Relaxed structures: Ge3Si2C3

In Ge3Si2C3, every Si atom was replaced by Sn or Pb. Each began in the structure of Ge3Si2C3, and the atoms and the lattice relaxed within its symmetry.

Ge3Si2C3 (P3m1), unstable to distortion according to a learned potential, relaxed in PBEsol (VASP):
{"group": "P3m1", "cell": {"a": 3.376, "c": 11.631}, "sites": [["C", "1a", 0, 0, 0.3991], ["C", "1b", "1/3", "2/3", 0.363], ["C", "1c", "2/3", "1/3", 0.8307], ["Ge", "1a", 0, 0, 0.5668], ["Ge", "1a", 0, 0, 0.8862], ["Ge", "1b", "1/3", "2/3", 0.1943], ["Si", "1a", 0, 0, 0.0916], ["Si", "1c", "2/3", "1/3", 0.6683]]}

Ge3Sn2C3 (P3m1), unstable to distortion according to a learned potential, relaxed in PBEsol (VASP):
{"group": "P3m1", "cell": {"a": 2.97, "c": 16.628}, "sites": [["C", "1a", 0, 0, 0.3924], ["C", "1b", "1/3", "2/3", 0.3658], ["C", "1c", "2/3", "1/3", 0.8394], ["Ge", "1a", 0, 0, 0.5164], ["Ge", "1a", 0, 0, 0.886], ["Ge", "1b", "1/3", "2/3", 0.2414], ["Sn", "1a", 0, 0, 0.0515], ["Sn", "1c", "2/3", "1/3", 0.707]]}

Ge3Pb2C3 (P3m1), unstable to distortion according to a learned potential, relaxed in PBEsol (VASP):
{"group": "P3m1", "cell": {"a": 3.031, "c": 17.019}, "sites": [["C", "1a", 0, 0, 0.3918], ["C", "1b", "1/3", "2/3", 0.365], ["C", "1c", "2/3", "1/3", 0.8436], ["Ge", "1a", 0, 0, 0.5122], ["Ge", "1a", 0, 0, 0.8841], ["Ge", "1b", "1/3", "2/3", 0.2443], ["Pb", "1a", 0, 0, 0.0525], ["Pb", "1c", "2/3", "1/3", 0.7064]]}
